Relaxed structures from a DFT study of interstitial C in Bi2Te3 (R-3m)

They can include metastable forms and reference structures, such as a clean host or a free molecule. Learned potentials proposed many of the starting structures, and made any amorphous part.

A periodic cell (Bi38CTe57, charge +2), relaxed in r2SCAN+rVV10:
96
Lattice="-4.3949 10.1496 -10.4599 -15.3822 3.8061 0 -4.3949 12.687 10.4599" pbc="T T T"
Bi -17.589 12.686 -8.454
Bi -13.212 12.658 -8.409
Bi -8.77 12.651 -8.377
Te -4.366 7.61 -6.729
Te -15.394 11.402 -6.737
Te -10.983 11.416 -6.705
Te -6.546 11.404 -6.711
Te -17.561 15.214 -6.74
Te -13.165 15.214 -6.738
Te -8.78 15.229 -6.734
Te -17.569 17.801 -3.771
Te -10.983 6.352 -3.715
Te -6.581 6.358 -3.747
Te -17.538 10.167 -3.718
Te -13.166 10.174 -3.71
Te -8.78 10.163 -3.735
Te -4.353 10.157 -3.727
Te -15.362 13.961 -3.743
Te -10.977 13.987 -3.72
Te -6.562 13.96 -3.738
Te -13.159 17.819 -3.698
Te -8.759 17.756 -3.73
Bi -8.764 5.084 -2.054
Bi -4.354 5.114 -2.057
Bi -6.559 8.896 -2.055
Bi -8.76 12.707 -2.05
Bi -15.409 16.523 -2.139
Bi -13.159 5.088 -1.992
Bi -15.335 8.914 -1.987
Bi -10.952 8.895 -2.027
Bi -17.549 12.693 -2.005
Bi -13.161 12.707 -2.041
Bi -19.76 16.49 -2.028
Bi -10.941 16.527 -2.03
Bi -6.549 16.487 -2.03
Bi -17.587 20.332 -2.04
Bi -8.681 20.27 -2.017
Bi -13.281 20.216 -1.814
Te -10.964 3.811 0.006
Te -2.191 3.79 -0.017
Te -13.162 7.613 0.01
Te -8.762 7.615 -0.003
Te -4.376 7.612 -0.01
Te -15.359 11.431 0.02
Te -10.965 11.435 0
Te -6.557 11.43 -0.045
Te -17.515 15.246 -0.01
Te -8.778 15.237 -0.012
Te -19.725 19.046 -0.024
Te -10.965 19.023 0.032
Te -21.98 22.846 -0.031
Te -17.543 22.853 0.001
Te -13.17 22.873 0.029
Te -6.569 3.869 0.081
Te -13.134 15.221 0.083
Te -15.413 18.992 0.062
Bi -8.836 10.104 1.928
Bi -4.355 10.152 1.903
Bi -11.094 14.013 1.936
Bi -6.571 13.991 1.931
Bi -6.601 6.204 1.962
Bi -15.373 6.327 2.016
Bi -10.994 6.329 2.027
Bi -13.201 10.142 2.031
Bi -17.58 10.169 2.042
Bi -8.783 17.755 2.048
Bi -19.749 21.551 2.032
Bi -10.975 21.558 2.043
Bi -15.4 13.952 2.057
Bi -17.606 17.735 2.094
Bi -13.178 17.785 2.099
Bi -15.372 21.591 2.052
Te -15.373 8.868 3.721
Te -10.955 8.883 3.711
Te -17.596 12.686 3.719
Te -13.158 12.689 3.716
Te -10.963 16.475 3.737
Te -6.554 16.472 3.701
Te -17.574 20.304 3.737
Te -6.553 9.233 3.815
Te -8.449 12.513 3.826
Te -19.956 16.374 3.765
Te -15.387 16.488 3.758
Te -13.175 20.322 3.76
C -6.553 11.419 4.519
Te -15.364 11.443 6.729
Te -17.551 15.237 6.743
Te -13.152 15.232 6.739
Te -8.762 15.267 6.728
Te -10.935 11.409 6.753
Te -6.683 11.383 6.765
Te -19.747 19.074 6.754
Bi -10.93 13.905 8.388
Bi -15.337 13.98 8.447
Bi -6.549 14.077 8.451
Te -4.402 12.678 10.447

A periodic cell (Bi38CTe57, charge +4), relaxed in r2SCAN+rVV10:
96
Lattice="-4.3949 10.1496 -10.4599 -15.3822 3.8061 0 -4.3949 12.687 10.4599" pbc="T T T"
Bi -17.61 12.687 -8.466
Bi -13.252 12.63 -8.42
Bi -8.753 12.611 -8.425
Te -4.394 7.604 -6.758
Te -17.593 15.193 -6.753
Te -13.188 15.177 -6.769
Te -8.8 15.157 -6.771
Te -15.429 11.396 -6.738
Te -10.977 11.42 -6.731
Te -6.553 11.375 -6.743
Te -6.617 6.362 -3.763
Te -8.796 10.152 -3.75
Te -13.22 17.709 -3.768
Te -10.99 6.347 -3.746
Te -4.394 10.141 -3.729
Te -17.564 10.173 -3.736
Te -13.179 10.172 -3.737
Te -15.389 13.949 -3.74
Te -6.597 13.921 -3.748
Te -11.007 13.96 -3.741
Te -8.76 17.713 -3.743
Te -17.624 17.773 -3.741
Bi -8.791 5.066 -2.084
Bi -4.397 5.12 -2.102
Bi -10.969 8.873 -2.056
Bi -6.597 8.894 -2.054
Bi -13.186 12.687 -2.059
Bi -8.802 12.678 -2.061
Bi -6.57 16.45 -2.057
Bi -15.462 16.506 -2.146
Bi -10.964 16.503 -2.064
Bi -13.18 20.255 -2.107
Bi -13.159 5.093 -2.016
Bi -15.329 8.933 -2.009
Bi -17.575 12.669 -2.025
Bi -19.833 16.449 -2.03
Bi -8.572 20.217 -1.986
Bi -17.622 20.323 -2.04
Te -11.023 19.038 -0.059
Te -21.969 22.816 -0.051
Te -13.18 22.795 -0.06
Te -10.981 3.79 -0.021
Te -6.591 3.814 0.04
Te -2.209 3.817 -0.035
Te -13.179 7.609 -0.015
Te -8.792 7.608 0.007
Te -4.407 7.606 0.001
Te -15.386 11.438 0.019
Te -10.994 11.412 0.01
Te -6.618 11.41 -0.032
Te -17.588 15.231 0.049
Te -8.826 15.222 -0.025
Te -19.771 19 0.032
Te -15.348 19.029 -0.008
Te -17.571 22.822 -0.003
Te -13.182 15.221 0.075
Bi -4.386 10.101 1.85
Bi -6.619 6.104 1.881
Bi -8.919 10.066 1.914
Bi -11.185 14.011 1.879
Bi -6.643 14.045 1.87
Bi -17.374 17.86 1.892
Bi -15.382 6.314 1.996
Bi -11.021 6.301 2.01
Bi -13.249 10.123 2.022
Bi -8.823 17.771 2.004
Bi -15.332 21.641 2.013
Bi -10.972 21.551 2.004
Bi -17.596 10.176 2.083
Bi -15.431 13.935 2.068
Bi -13.124 17.815 2.082
Bi -19.738 21.531 2.071
Te -15.398 8.836 3.725
Te -11.015 8.84 3.698
Te -17.641 12.679 3.731
Te -13.197 12.673 3.712
Te -15.374 16.524 3.715
Te -10.971 16.47 3.717
Te -6.619 16.491 3.677
Te -17.535 20.293 3.703
Te -13.168 20.34 3.738
Te -4.745 12.508 3.802
Te -6.618 9.305 3.903
Te -8.457 12.476 3.879
C -6.592 11.436 4.48
Te -15.385 11.417 6.723
Te -11.04 11.39 6.691
Te -6.523 11.477 6.692
Te -17.53 15.227 6.721
Te -13.163 15.229 6.712
Te -8.806 15.266 6.731
Te -19.749 19.109 6.737
Bi -10.958 13.865 8.374
Bi -15.327 13.982 8.428
Bi -6.539 14.197 8.49
Te -4.411 12.665 10.407

A periodic cell (Bi38CTe57), relaxed in r2SCAN+rVV10:
96
Lattice="-4.3949 10.1496 -10.4599 -15.3822 3.8061 0 -4.3949 12.687 10.4599" pbc="T T T"
Te -19.756 13.95 -10.439
Bi -13.218 12.628 -8.413
Bi -8.772 12.639 -8.406
Bi -17.585 12.672 -8.415
Te -17.567 15.24 -6.751
Te -13.137 15.243 -6.797
Te -8.793 15.227 -6.78
Te -4.387 7.573 -6.743
Te -15.375 11.383 -6.717
Te -10.98 11.396 -6.728
Te -6.561 11.4 -6.734
Te -6.597 6.238 -3.861
Te -8.816 10.133 -3.832
Te -17.53 10.161 -3.806
Te -4.389 10.17 -3.8
Te -15.375 14.011 -3.797
Te -11.019 14.009 -3.777
Te -6.589 13.996 -3.771
Te -13.12 17.793 -3.755
Te -10.992 6.325 -3.748
Te -13.196 10.179 -3.746
Te -17.597 17.822 -3.745
Te -8.77 17.766 -3.699
Bi -4.352 5.008 -2.199
Bi -6.591 8.824 -2.184
Bi -8.77 5.076 -2.08
Bi -10.968 8.894 -2.082
Bi -17.561 12.692 -2.12
Bi -13.176 12.73 -2.079
Bi -8.789 12.686 -2.133
Bi -19.792 16.499 -2.071
Bi -15.35 16.544 -2.12
Bi -13.151 5.063 -2.004
Bi -15.359 8.929 -2.005
Bi -10.899 16.459 -1.969
Bi -6.57 16.479 -1.992
Bi -13.168 20.247 -1.968
Bi -8.748 20.278 -1.974
Bi -17.652 20.245 -1.911
Te -4.388 7.372 -0.282
Te -6.662 11.309 -0.243
Te -8.782 7.622 -0.054
Te -11.014 11.423 -0.071
Te -10.962 3.799 0.006
Te -2.202 3.816 -0.011
Te -6.564 3.871 0.045
Te -13.171 7.621 -0.022
Te -15.388 11.461 -0.013
Te -8.753 15.136 -0.006
Te -13.216 15.249 -0.033
Te -17.556 15.265 -0.048
Te -19.81 18.966 0.04
Te -10.997 19.022 0.008
Te -21.953 22.809 0.038
Te -17.557 22.833 0.04
Te -13.191 22.836 0.024
Te -15.424 18.996 0.063
Bi -4.358 9.999 1.595
Bi -6.577 6.208 1.862
Bi -11.048 13.99 1.944
Bi -15.391 6.344 1.996
Bi -10.986 6.322 1.986
Bi -17.601 10.144 1.973
Bi -13.217 10.157 1.994
Bi -8.889 10.164 1.981
Bi -15.4 13.943 2.036
Bi -13.195 17.756 2.031
Bi -15.405 21.536 2.027
Bi -10.98 21.532 2.034
Bi -8.752 17.676 2.061
Bi -19.872 21.464 2.095
Bi -6.529 13.396 2.245
Bi -17.617 17.715 2.19
C -5.44 11.441 3.028
Te -17.684 12.742 3.617
Te -15.406 8.898 3.687
Te -10.991 8.871 3.694
Te -8.98 12.64 3.742
Te -13.192 12.68 3.704
Te -10.99 16.447 3.719
Te -6.64 16.438 3.744
Te -13.17 20.28 3.728
Te -6.444 9.647 3.823
Te -15.348 16.467 3.766
Te -17.581 20.278 3.778
Te -19.689 16.65 4.265
Te -8.768 15.035 6.636
Te -13.182 15.195 6.734
Te -11.032 11.344 6.77
Te -15.381 11.413 6.776
Te -6.586 11.424 6.848
Te -17.54 15.185 6.781
Te -19.761 19.074 6.795
Bi -10.96 13.832 8.356
Bi -15.336 13.928 8.474
Bi -6.593 13.967 8.472

A periodic cell (Bi38CTe57, charge -2), relaxed in r2SCAN+rVV10:
96
Lattice="-4.3949 10.1496 -10.4599 -15.3822 3.8061 0 -4.3949 12.687 10.4599" pbc="T T T"
Te -4.392 10.163 -9.698
Bi -13.216 12.681 -8.42
Bi -8.79 12.687 -8.42
Bi -6.726 8.825 -8.239
Bi -17.476 12.616 -8.191
Te -10.976 11.424 -6.728
Te -13.176 15.216 -6.705
Te -8.778 15.2 -6.713
Te -4.411 7.564 -6.606
Te -15.192 11.306 -6.575
Te -6.641 11.437 -6.614
Te -17.526 15.253 -6.575
Te -10.936 6.38 -3.782
Te -8.785 17.718 -3.796
Te -17.575 10.158 -3.691
Te -13.145 10.155 -3.661
Te -4.413 10.164 -3.677
Te -15.363 13.958 -3.679
Te -10.988 13.991 -3.679
Te -6.593 14.004 -3.666
Te -17.587 17.806 -3.691
Te -13.188 17.8 -3.709
Te -6.583 6.349 -3.623
Te -8.8 10.167 -3.64
Bi -10.905 16.588 -2.055
Bi -4.355 5.001 -2.015
Bi -8.846 5.115 -2.024
Bi -10.977 8.803 -2.008
Bi -15.358 8.878 -2.003
Bi -6.577 8.894 -1.954
Bi -17.571 12.694 -1.994
Bi -13.144 12.71 -1.972
Bi -8.787 12.716 -1.976
Bi -19.768 16.535 -1.99
Bi -15.353 16.52 -2.001
Bi -6.65 16.586 -2.032
Bi -17.564 20.341 -1.983
Bi -13.156 20.348 -2.01
Te -6.58 3.802 0.039
Te -4.385 7.622 0.04
Te -15.384 11.405 0.011
Te -10.976 11.422 0.049
Te -6.601 11.45 0.039
Te -17.587 15.227 0.01
Te -13.196 15.257 0.014
Te -8.788 15.272 0.019
Te -19.789 19.047 0.026
Te -15.378 19.054 -0.003
Te -10.962 19.128 0.017
Te -17.575 22.849 0.041
Te -13.112 22.825 0.037
Te -2.116 3.744 0.057
Te -11.083 3.823 0.084
Te -13.235 7.547 0.067
Te -8.794 7.607 0.064
Te -22.017 22.955 0.057
Bi -17.575 10.129 2.045
Bi -13.215 10.123 2.039
Bi -4.412 10.129 2.038
Bi -15.382 13.972 2.026
Bi -11.023 13.969 2.024
Bi -17.611 17.775 2.017
Bi -13.186 17.81 2.045
Bi -19.782 21.605 2.023
Bi -11.025 6.327 2.079
Bi -6.599 6.319 2.054
Bi -8.816 10.151 2.066
Bi -6.608 13.986 2.059
Bi -8.815 17.802 2.056
Bi -15.344 21.564 2.064
Bi -15.397 6.474 2.272
Te -17.587 12.694 3.719
Te -13.181 12.701 3.721
Te -8.819 12.713 3.737
Te -19.779 16.499 3.739
Te -15.382 16.492 3.695
Te -11.017 16.516 3.729
Te -6.605 16.523 3.74
Te -17.581 20.292 3.698
Te -11 8.895 3.762
Te -6.59 8.856 3.752
Te -15.381 9.101 3.89
Te -13.331 20.213 3.929
Te -6.654 11.403 6.595
Te -17.475 15.194 6.596
Te -19.774 19.135 6.593
Te -8.834 15.286 6.687
Te -15.378 11.488 6.79
Te -10.991 11.457 6.769
Te -13.169 15.24 6.794
Bi -4.358 10.489 8.375
Bi -6.269 13.806 8.396
Bi -10.877 14.025 8.43
Bi -17.813 17.62 8.364
Bi -15.353 13.992 8.493
C -19.726 16.517 9.129

A periodic cell (Bi38CTe57, charge -1, atomic moments summing to 0.6 μB), relaxed in r2SCAN+rVV10:
96
Lattice="-4.3949 10.1496 -10.4599 -15.3822 3.8061 0 -4.3949 12.687 10.4599" pbc="T T T"
Te -4.413 10.151 -9.74
Bi -13.192 12.69 -8.444
Bi -8.775 12.681 -8.418
Bi -6.725 8.803 -8.235
Bi -17.444 12.621 -8.19
Te -10.973 11.422 -6.734
Te -13.177 15.214 -6.722
Te -8.776 15.208 -6.72
Te -4.393 7.558 -6.619
Te -15.209 11.313 -6.603
Te -6.624 11.437 -6.622
Te -17.512 15.255 -6.585
Te -10.942 6.365 -3.79
Te -8.784 17.758 -3.774
Te -17.572 10.156 -3.698
Te -13.151 10.159 -3.681
Te -8.796 10.163 -3.661
Te -4.413 10.163 -3.694
Te -15.361 13.962 -3.694
Te -10.98 13.998 -3.687
Te -6.597 14.012 -3.677
Te -17.584 17.797 -3.7
Te -13.185 17.79 -3.708
Te -6.568 6.325 -3.641
Bi -4.338 5.021 -1.995
Bi -8.834 5.108 -2.029
Bi -10.972 8.804 -2.028
Bi -15.356 8.882 -2.01
Bi -6.58 8.882 -1.978
Bi -17.567 12.699 -2.01
Bi -13.145 12.709 -1.986
Bi -8.78 12.713 -1.991
Bi -19.773 16.522 -2.009
Bi -15.361 16.514 -2.008
Bi -10.923 16.572 -2.038
Bi -6.633 16.582 -2.019
Bi -17.563 20.328 -1.992
Bi -13.176 20.324 -2.003
Te -2.104 3.714 0.035
Te -6.576 3.799 0.035
Te -13.229 7.545 0.044
Te -8.795 7.606 0.046
Te -4.381 7.612 0.03
Te -15.383 11.402 -0.003
Te -10.981 11.417 0.029
Te -6.596 11.432 0.023
Te -17.588 15.227 0.004
Te -13.192 15.258 0.01
Te -8.786 15.258 0.016
Te -19.789 19.045 0.018
Te -15.369 19.047 0.001
Te -10.963 19.119 0.02
Te -17.563 22.843 0.03
Te -13.09 22.825 0.028
Te -22.031 22.961 0.04
Te -11.08 3.815 0.059
Bi -6.6 6.325 2.046
Bi -17.584 10.124 2.026
Bi -13.197 10.13 2.019
Bi -8.815 10.146 2.048
Bi -4.411 10.135 2.035
Bi -15.384 13.959 2.016
Bi -11.021 13.962 2.014
Bi -6.613 13.967 2.048
Bi -17.606 17.762 2.011
Bi -8.811 17.792 2.044
Bi -19.795 21.584 2.001
Bi -11.015 6.329 2.055
Bi -13.19 17.795 2.062
Bi -15.353 21.555 2.069
Bi -15.365 6.487 2.273
Te -10.997 8.886 3.744
Te -6.591 8.865 3.741
Te -17.58 12.674 3.708
Te -13.181 12.689 3.713
Te -8.82 12.702 3.726
Te -19.772 16.491 3.734
Te -15.381 16.483 3.696
Te -10.999 16.497 3.735
Te -6.596 16.51 3.723
Te -17.59 20.294 3.691
Te -15.374 9.08 3.87
Te -13.33 20.206 3.938
Te -6.679 11.393 6.575
Te -17.498 15.179 6.613
Te -19.784 19.128 6.583
Te -8.799 15.259 6.718
Te -10.99 11.445 6.766
Te -15.375 11.47 6.783
Te -13.162 15.235 6.789
Bi -4.412 10.437 8.338
Bi -6.354 13.819 8.334
Bi -17.811 17.644 8.348
Bi -15.356 13.985 8.485
Bi -10.903 13.997 8.452
C -19.754 16.518 9.12

A periodic cell (Bi38CTe57, charge +1, atomic moments summing to 0.5 μB), relaxed in r2SCAN+rVV10:
96
Lattice="-4.3949 10.1496 -10.4599 -15.3822 3.8061 0 -4.3949 12.687 10.4599" pbc="T T T"
Bi -13.215 12.705 -8.473
Bi -8.792 12.711 -8.48
Bi -17.593 12.668 -8.439
Bi -6.615 8.956 -8.335
Te -10.955 11.446 -6.838
Te -6.547 11.469 -6.75
Te -17.567 15.213 -6.752
Te -4.387 7.601 -6.731
Te -15.35 11.423 -6.746
Te -13.192 15.219 -6.738
Te -8.809 15.192 -6.669
Te -12.899 9.984 -4.025
Te -11.104 13.388 -3.924
Te -17.551 10.188 -3.754
Te -10.935 6.317 -3.703
Te -6.572 6.354 -3.722
Te -8.69 10.121 -3.684
Te -4.406 10.177 -3.727
Te -6.613 13.947 -3.684
Te -8.846 17.737 -3.67
Te -17.596 17.795 -3.69
Te -13.193 17.773 -3.68
Te -15.395 14.031 -3.633
C -12.441 11.882 -3.307
Bi -15.325 8.908 -2.111
Bi -13.168 5.085 -2.006
Bi -8.738 5.059 -2.01
Bi -4.341 5.094 -2.043
Bi -10.861 8.817 -2.011
Bi -6.519 8.855 -1.989
Bi -8.763 12.617 -1.985
Bi -17.608 12.729 -2.04
Bi -19.772 16.509 -1.987
Bi -6.602 16.496 -2.001
Bi -15.42 16.581 -1.975
Bi -17.572 20.322 -1.977
Bi -13.188 20.337 -2.042
Bi -8.765 20.322 -2.031
Bi -11.023 16.583 -1.882
Bi -13.391 12.957 -1.589
Te -2.091 3.861 -0.078
Te -10.991 3.817 -0.01
Te -6.536 3.823 -0.003
Te -13.156 7.64 -0.027
Te -8.754 7.6 0.015
Te -4.363 7.592 0.038
Te -15.428 11.403 0.038
Te -6.59 11.412 0.027
Te -11.023 11.45 0.033
Te -17.588 15.203 0.023
Te -8.808 15.202 0.025
Te -19.785 19.023 0.019
Te -10.999 18.952 -0.05
Te -15.369 19.063 0.045
Te -21.98 22.831 0.005
Te -17.581 22.856 0
Te -13.14 22.853 -0.005
Te -13.223 15.537 0.276
Bi -11 6.337 2.012
Bi -15.329 6.356 1.976
Bi -8.841 10.17 2.048
Bi -6.618 13.941 2.05
Bi -17.604 17.742 2.01
Bi -19.793 21.568 2.02
Bi -15.383 21.573 2
Bi -6.606 6.344 2.057
Bi -17.625 10.115 2.097
Bi -13.184 10.145 2.061
Bi -4.42 10.13 2.053
Bi -15.422 13.969 2.119
Bi -11.023 13.982 2.069
Bi -8.796 17.725 2.051
Bi -13.214 17.854 2.226
Te -15.373 8.841 3.733
Te -10.992 8.861 3.742
Te -6.626 8.879 3.731
Te -8.803 12.686 3.75
Te -19.777 16.486 3.727
Te -6.58 16.491 3.739
Te -17.567 20.282 3.69
Te -17.607 12.652 3.779
Te -13.198 12.672 3.762
Te -15.428 16.504 3.808
Te -10.962 16.513 3.807
Te -13.194 20.51 3.852
Te -11.008 11.437 6.748
Te -6.588 11.434 6.739
Te -17.578 15.238 6.736
Te -13.176 15.219 6.748
Te -8.769 15.237 6.738
Te -19.74 19.057 6.711
Te -15.393 11.409 6.761
Bi -15.372 13.952 8.439
Bi -10.958 13.975 8.444
Bi -6.558 13.978 8.43
Te -19.76 16.48 10.446

A periodic cell (Bi38CTe57, charge +3, atomic moments summing to 0.6 μB), relaxed in r2SCAN+rVV10:
96
Lattice="-4.3949 10.1496 -10.4599 -15.3822 3.8061 0 -4.3949 12.687 10.4599" pbc="T T T"
Bi -13.253 12.617 -8.429
Bi -17.603 12.69 -8.446
Bi -8.78 12.652 -8.339
Te -4.376 7.608 -6.722
Te -15.41 11.385 -6.735
Te -10.996 11.395 -6.71
Te -6.555 11.391 -6.704
Te -17.574 15.221 -6.741
Te -13.218 15.158 -6.745
Te -8.784 15.205 -6.745
Te -12.925 18.029 -3.858
Te -17.596 10.153 -3.75
Te -10.986 6.348 -3.735
Te -6.622 6.385 -3.741
Te -13.155 10.199 -3.743
Te -8.794 10.162 -3.736
Te -4.41 10.159 -3.744
Te -15.435 13.986 -3.717
Te -10.965 13.98 -3.714
Te -6.6 13.958 -3.74
Te -8.685 17.713 -3.721
Te -17.594 17.751 -3.71
Bi -15.314 8.955 -2.057
Bi -13.2 12.756 -2.06
Bi -19.837 16.491 -2.054
Bi -13.175 5.079 -2.021
Bi -8.8 5.101 -2.035
Bi -4.435 5.167 -2.04
Bi -10.966 8.879 -2.042
Bi -6.602 8.909 -2.035
Bi -17.637 12.626 -2.043
Bi -8.777 12.681 -2.026
Bi -10.842 16.501 -2.008
Bi -6.495 16.473 -2.011
Bi -8.67 20.234 -2.025
Bi -17.577 20.31 -2.033
Bi -15.595 16.393 -1.903
Bi -13.205 20.38 -1.805
Te -10.981 3.803 -0.004
Te -6.583 3.781 0.027
Te -2.202 3.816 -0.039
Te -13.189 7.619 -0.008
Te -8.779 7.626 0.005
Te -4.407 7.672 0.045
Te -15.393 11.428 -0.014
Te -11.02 11.438 -0.017
Te -6.57 11.416 0.028
Te -17.589 15.211 0.003
Te -8.763 15.225 0.002
Te -13.175 15.261 -0.025
Te -19.717 19.01 0.005
Te -15.348 19.023 -0.03
Te -10.951 19.036 0.013
Te -21.949 22.827 -0.009
Te -17.559 22.822 -0.006
Te -13.17 22.871 0.014
Bi -6.666 6.073 1.919
Bi -15.377 6.312 2.025
Bi -11.014 6.334 2.003
Bi -13.248 10.131 2.018
Bi -8.97 10.228 1.951
Bi -15.287 13.975 2.031
Bi -11.008 13.987 2.014
Bi -6.595 13.965 2.018
Bi -13.14 17.772 2.045
Bi -19.767 21.538 2.025
Bi -10.971 21.551 2.046
Bi -17.592 10.259 2.083
Bi -4.353 10.253 2.092
Bi -17.542 17.792 2.083
Bi -8.772 17.763 2.054
Bi -15.376 21.573 2.053
Te -15.402 8.863 3.716
Te -11.02 8.882 3.709
Te -6.692 8.866 3.699
Te -13.156 12.674 3.729
Te -8.795 12.713 3.702
Te -15.332 16.484 3.737
Te -10.962 16.492 3.736
Te -6.565 16.483 3.731
Te -13.163 20.296 3.739
Te -17.531 12.737 3.751
Te -19.726 16.558 3.762
Te -17.558 20.3 3.753
C -7.181 9.231 5.703
Te -6.618 11.071 6.532
Te -15.358 11.427 6.719
Te -10.941 11.411 6.746
Te -17.541 15.228 6.731
Te -13.174 15.248 6.717
Te -8.789 15.303 6.759
Te -19.78 19.071 6.759
Bi -10.983 13.919 8.351
Bi -15.326 13.964 8.43
Bi -6.579 14.224 8.574
Te -4.4 12.669 10.429

A periodic cell (Bi38CTe57, charge +2), relaxed in r2SCAN+rVV10:
96
Lattice="-4.3949 10.1496 -10.4599 -15.3822 3.8061 0 -4.3949 12.687 10.4599" pbc="T T T"
Bi -17.577 12.695 -8.425
Bi -13.2 12.667 -8.393
Bi -8.762 12.653 -8.367
Te -4.374 7.615 -6.692
Te -15.388 11.414 -6.694
Te -10.983 11.419 -6.676
Te -6.559 11.411 -6.675
Te -17.561 15.223 -6.697
Te -13.164 15.226 -6.7
Te -8.783 15.226 -6.702
Te -10.976 6.346 -3.762
Te -6.577 6.346 -3.782
Te -4.358 10.145 -3.77
Te -17.547 10.16 -3.758
Te -13.163 10.167 -3.76
Te -8.773 10.155 -3.773
Te -6.561 13.95 -3.779
Te -15.363 13.958 -3.773
Te -10.969 13.969 -3.766
Te -8.749 17.743 -3.765
Te -17.552 17.786 -3.803
Te -13.162 17.784 -3.747
Bi -8.778 5.077 -2.075
Bi -4.371 5.108 -2.074
Bi -10.965 8.886 -2.054
Bi -6.571 8.89 -2.07
Bi -13.167 12.694 -2.061
Bi -8.77 12.698 -2.066
Bi -19.767 16.485 -2.057
Bi -15.413 16.512 -2.129
Bi -17.59 20.321 -2.051
Bi -13.167 5.083 -2.02
Bi -15.346 8.912 -2.019
Bi -17.564 12.688 -2.028
Bi -10.948 16.51 -2.048
Bi -6.559 16.473 -2.047
Bi -8.66 20.245 -2.012
Bi -13.281 20.218 -1.897
Te -10.964 3.81 0.002
Te -2.187 3.803 -0.009
Te -13.163 7.617 0.008
Te -8.766 7.612 -0.006
Te -4.373 7.613 -0.009
Te -15.362 11.433 0.017
Te -10.971 11.433 -0.005
Te -6.552 11.433 -0.039
Te -8.775 15.231 -0.008
Te -17.524 15.251 -0.006
Te -19.722 19.039 -0.018
Te -15.399 19.005 0.035
Te -10.984 19.033 0.017
Te -21.965 22.839 -0.023
Te -17.543 22.851 -0.001
Te -13.174 22.85 0.019
Te -6.571 3.868 0.073
Te -13.125 15.219 0.078
Bi -8.824 10.122 1.936
Bi -4.348 10.155 1.946
Bi -6.591 6.221 1.978
Bi -15.362 6.334 2.044
Bi -10.981 6.338 2.046
Bi -11.084 14.013 1.96
Bi -6.563 14 1.967
Bi -17.569 10.18 2.07
Bi -13.187 10.152 2.05
Bi -15.394 13.958 2.072
Bi -17.616 17.728 2.135
Bi -13.173 17.802 2.102
Bi -8.782 17.762 2.061
Bi -19.737 21.558 2.058
Bi -15.359 21.587 2.06
Bi -10.966 21.566 2.06
Te -10.952 8.896 3.744
Te -6.569 16.497 3.746
Te -15.372 8.881 3.763
Te -6.568 9.216 3.847
Te -17.589 12.693 3.766
Te -13.166 12.706 3.759
Te -19.957 16.385 3.832
Te -15.392 16.5 3.791
Te -10.974 16.488 3.769
Te -17.575 20.301 3.772
Te -13.176 20.329 3.796
Te -8.489 12.538 3.85
C -6.595 11.415 4.526
Te -15.358 11.425 6.693
Te -10.954 11.418 6.709
Te -17.538 15.223 6.708
Te -13.153 15.225 6.693
Te -8.765 15.25 6.689
Te -19.745 19.068 6.71
Te -6.612 11.403 6.774
Bi -10.949 13.912 8.38
Bi -15.338 13.968 8.426
Bi -6.56 14.099 8.45
Te -4.393 12.682 10.452

A periodic cell (Bi38CTe57, charge +4), relaxed in r2SCAN+rVV10:
96
Lattice="-4.3949 10.1496 -10.4599 -15.3822 3.8061 0 -4.3949 12.687 10.4599" pbc="T T T"
Bi -13.228 12.64 -8.409
Bi -8.748 12.634 -8.399
Bi -17.589 12.691 -8.441
Te -4.39 7.614 -6.718
Te -15.411 11.404 -6.7
Te -10.979 11.429 -6.696
Te -6.559 11.391 -6.706
Te -17.586 15.202 -6.713
Te -13.182 15.196 -6.74
Te -8.806 15.192 -6.732
Te -10.995 6.341 -3.779
Te -6.614 6.351 -3.795
Te -8.801 10.141 -3.779
Te -4.397 10.133 -3.772
Te -17.577 10.152 -3.775
Te -13.184 10.162 -3.784
Te -15.396 13.941 -3.784
Te -10.999 13.943 -3.77
Te -6.601 13.917 -3.787
Te -13.209 17.726 -3.789
Te -8.77 17.721 -3.769
Te -17.62 17.765 -3.796
Bi -15.469 16.497 -2.168
Bi -8.811 5.057 -2.103
Bi -4.414 5.103 -2.114
Bi -10.997 8.867 -2.074
Bi -6.61 8.885 -2.072
Bi -17.593 12.658 -2.053
Bi -13.207 12.677 -2.08
Bi -8.808 12.667 -2.075
Bi -6.578 16.445 -2.079
Bi -19.834 16.451 -2.057
Bi -10.975 16.494 -2.077
Bi -17.629 20.314 -2.068
Bi -13.184 20.266 -2.107
Bi -13.181 5.082 -2.029
Bi -15.35 8.923 -2.03
Bi -8.583 20.199 -1.971
Te -10.983 3.793 -0.023
Te -6.598 3.804 0.032
Te -2.202 3.825 -0.025
Te -13.184 7.611 -0.013
Te -8.796 7.603 0.001
Te -4.399 7.611 0.005
Te -15.388 11.436 0.01
Te -11.005 11.416 0.005
Te -6.603 11.411 -0.029
Te -17.573 15.224 0.022
Te -8.803 15.219 -0.016
Te -19.776 19.011 0.012
Te -15.364 19.023 0.01
Te -11.014 19.028 -0.04
Te -21.958 22.812 -0.046
Te -17.566 22.824 -0.011
Te -13.192 22.817 -0.038
Te -13.191 15.227 0.058
Bi -6.605 6.114 1.879
Bi -8.908 10.078 1.896
Bi -4.359 10.109 1.871
Bi -11.181 14.039 1.871
Bi -6.617 14.044 1.894
Bi -17.381 17.856 1.893
Bi -15.366 6.323 2.021
Bi -11.009 6.307 2.022
Bi -13.231 10.134 2.032
Bi -8.796 17.78 2.029
Bi -15.327 21.636 2.04
Bi -10.96 21.563 2.025
Bi -17.573 10.184 2.098
Bi -15.413 13.948 2.073
Bi -13.121 17.821 2.092
Bi -19.721 21.544 2.084
Te -11.008 8.856 3.72
Te -13.189 12.692 3.738
Te -15.387 16.531 3.742
Te -10.966 16.485 3.741
Te -6.602 16.5 3.717
Te -17.544 20.289 3.738
Te -15.388 8.853 3.76
Te -17.62 12.693 3.76
Te -13.165 20.343 3.771
Te -6.617 9.279 3.893
Te -8.472 12.486 3.889
Te -4.768 12.486 3.889
C -6.631 11.409 4.508
Te -15.379 11.411 6.68
Te -11.02 11.376 6.661
Te -6.528 11.466 6.718
Te -17.541 15.216 6.702
Te -13.17 15.22 6.674
Te -8.797 15.249 6.699
Te -19.764 19.085 6.707
Bi -10.977 13.867 8.361
Bi -15.339 13.966 8.413
Bi -6.559 14.187 8.495
Te -4.405 12.671 10.419
